Pb4Sn2P2O13 (Imm2)

This crystal was built from Pb4Hf2Sb2O13 (Imm2) by replacing Hf by Sn, then replacing Sb by P.

The geometry is from PBEsol (Quantum ESPRESSO, 80 Ry cutoff) under symmetry constraints. Single-point runs followed with the hybrid HSE06 (VASP). Values from the machine-learned potential SevenNet-l3i5 follow a separate relaxation.

Computing times, on virtual CPUs of a shared server
Method | k-points | One run
PBEsol (Quantum ESPRESSO) | 4×4×4 | 4.5 min on 8 CPUs
mBJ (VASP) | 4×4×4 | not given
HSE06 (VASP) | 2×2×2 | not given
SevenNet-l3i5 | n/a | 1.6 s on 1 CPU
One run is the wall time to compute the 21-atom cell from scratch, at fixed geometry with those k-points, plus any analysis of its bands, orbitals and charges, which differs between methods.

A machine-learned potential finds that this structure, once disturbed, distorts and gains at least 56 meV per atom. Spin-orbit coupling is left out of the properties listed below, though the crystal holds Pb. The formation energy's elemental references include orthorhombic P.

Property | Method and value
Band gap (eV) | PBEsol gives 0.83, HSE06 gives 1.94
Formation energy (eV/atom) | PBEsol gives −1.550, SevenNet-l3i5 gives −1.455
Volume per atom (Å³) | PBEsol gives 12.38, SevenNet-l3i5 gives 13.00
Harmonic-mean electron mass (m_e) | PBEsol gives 0.233
Harmonic-mean hole mass (m_e) | PBEsol gives 0.86

In PBEsol the gap is indirect; the valence edge is mainly O p and Pb s.

At 0 K, SevenNet-l3i5 finds it unstable, with imaginary vibration at the zone centre (down to 375i cm⁻¹).

The crystal is orthorhombic, Imm2 (No. 44), with a = 7.184 Å, b = 7.201 Å, c = 10.055 Å. Its sites are O 2a (0, 0, 0.9148), 2a (0, 0, 0.3107), 8e (0.172, 0.215, 0.1373), 2b (1/2, 0, 0.0895), 2b (0, 1/2, 0.1983), 8e (0.170, 0.298, 0.3669), 2a (0, 0, 0.6152); P 4d (0, 0.266, 0.2508); Sn 4c (0.248, 0, 0.0061); Pb 4c (0.253, 0, 0.4792), 4d (0, 0.251, 0.7537).